Orthorhombic In2BiPO8 from first principles

In2BiPO8 was built from InBiO4 (Cmmm) by replacing 50% of the Bi by P in an ordered pattern.

We optimised the atoms and lattice with plane-wave r2SCAN in our DFT code, keeping the symmetry. We then ran RPA@r2SCAN (VASP) on the result. For comparison we relaxed it with the hybrid HSE06 (VASP).

Computing times, on virtual CPUs of a shared Intel Xeon server
Method | k-points | One run
r2SCAN (our DFT code) | 5×5×5 | 86 s on 1 CPU
r2SCAN+rVV10 (our DFT code) | 5×5×5 | 43 s on 1 CPU
Hartree-Fock (our DFT code) | 3×3×3 | 2.1 min on 1 CPU
HSE06 (VASP) | 3×3×3 | not given
RPA@r2SCAN (VASP) | n/a | not given
One run is the wall time to compute the 12-atom cell from scratch, at fixed geometry with those k-points, plus any analysis of its bands, orbitals and charges, which differs between methods. Semilocal runs correct the energies, forces and stresses of Hartree-Fock (our DFT code) and HSE06 (VASP) for a coarse k-mesh, and a single run's time leaves them out. The RPA's time for a cell covers about twenty starts of its program, on the primitive cell and several k-meshes, which count as one run.

A machine-learned potential finds that this structure, once disturbed, distorts and gains at least 142 meV per atom. Spin-orbit coupling is left out of the properties listed below, though the crystal holds Bi. The formation energy's elemental references include orthorhombic P. The RPA's numerical error is about 5 meV per atom in a crystal with a clear gap and 15 in one without, or at times three times that, so it doesn't resolve smaller differences. The HSE06 k-mesh is coarse, which can put its gap about 0.1 eV off.

Property | r2SCAN | HSE06 | RPA@r2SCAN
Band gap (eV) | 0.00 | 1.13 | n/a
Formation energy (eV/atom) | −1.478 | −1.354 | −1.464
Volume per atom (Å³) | 11.62 | 11.53 | n/a
Harmonic-mean electron mass (m_e) | n/a | 0.204 | n/a

It has no band gap in r2SCAN. VdW-DF2 in the program VASP disagrees on the volume per atom, giving 12.90 Å³.

At 0 K, r2SCAN finds no imaginary vibration at the zone centre, though PBEsol in our DFT code finds it unstable against strain.

data_In2BiPO8
_symmetry_space_group_name_H-M 'Immm'
_symmetry_Int_Tables_number 71
_cell_length_a 6.231
_cell_length_b 6.564
_cell_length_c 6.817
_cell_angle_alpha 90
_cell_angle_beta 90
_cell_angle_gamma 90
loop_
_atom_site_label
_atom_site_fract_x
_atom_site_fract_y
_atom_site_fract_z
O1 0 0.275 0
O2 0 0.2011 0.5
O3 0.2038 0 0.1741
In1 0.2442 0.5 0
P1 0 0 0
Bi1 0.5 0 0